Relaxed structures: LiAsSe2

One point defect at a time was put into LiAsSe2: Li vacancy; Se vacancy (6-fold site). The perfect cell has 32 atoms. Its lattice was held, and the atoms relaxed.

A neutral Li vacancy in LiAsSe2 (C2/m), 32-atom cell, relaxed in PBEsol (GPAW):
31
Lattice="5.3242 5.135 -5.5383 5.5475 -5.1285 5.7382 5.3079 -5.7373 -5.377" pbc="T T T"
As 9.486 -1.638 -7.648
Se 6.681 1.059 -5.51
Li 6.679 3.767 -5.515
Se 6.673 -4.37 -5.425
Li 6.673 -1.66 -5.412
Li 9.391 -4.38 -5.322
Se 12.108 -4.345 -5.348
Se 9.382 -1.66 -5.31
Li 14.802 -4.378 -5.223
As 6.581 1.002 -3.17
As 6.573 -4.396 -3.086
As 12.009 -4.422 -3.034
Se 4.053 1.176 -2.723
Se 6.684 -6.903 -2.554
Se 4.039 -4.255 -2.642
Se 6.71 -1.472 -2.631
Se 12.126 -6.917 -2.458
Se 9.48 -4.257 -2.542
As 4.198 -1.335 -2.143
As 9.599 -1.33 -2.051
As 9.635 -6.77 -2.006
Li 4.076 -4.054 0.136
Se 6.791 -4.08 0.114
Li 6.794 -6.788 0.248
Li 9.483 -4.048 0.235
Se 4.043 -1.357 0.17
Se 9.5 -6.791 0.333
Se 9.516 -1.354 0.267
As 6.691 -4.086 2.432
Se 4.162 -3.954 2.915
Se 6.808 -6.603 3.003

A neutral Se vacancy (6-fold site) in LiAsSe2 (C2/m), 32-atom cell, relaxed in PBEsol (GPAW):
31
Lattice="5.3242 5.135 -5.5383 5.5475 -5.1285 5.7382 5.3079 -5.7373 -5.377" pbc="T T T"
Se 9.338 0.883 -8.165
As 9.434 -1.547 -7.67
Li 6.675 -1.715 -5.539
Se 6.694 -4.388 -5.385
Li 9.387 -4.352 -5.307
Se 12.135 -4.357 -5.3
Se 9.377 -1.649 -5.328
Se 6.626 0.911 -5.313
As 6.614 -4.432 -3.039
As 12.022 -4.358 -2.952
As 6.334 0.765 -2.96
Se 3.943 1.285 -2.727
Se 6.731 -6.839 -2.582
Se 12.151 -6.931 -2.453
Se 9.477 -4.254 -2.542
Se 12.063 -1.509 -2.508
As 4.452 -1.097 -2.396
As 9.643 -1.376 -2.136
As 9.563 -6.784 -2.045
Li 1.466 -1.468 0.049
Se 4.227 -1.311 -0.041
Se 6.781 -4.061 0.15
Li 4.009 -4.013 0.133
Li 6.772 -6.779 0.225
Li 9.483 -4.072 0.219
Se 9.52 -1.378 0.209
Li 9.517 -9.526 0.317
Se 9.485 -6.819 0.303
Li 6.844 -1.353 0.274
As 6.601 -4.039 2.488
Se 4.156 -3.926 2.899
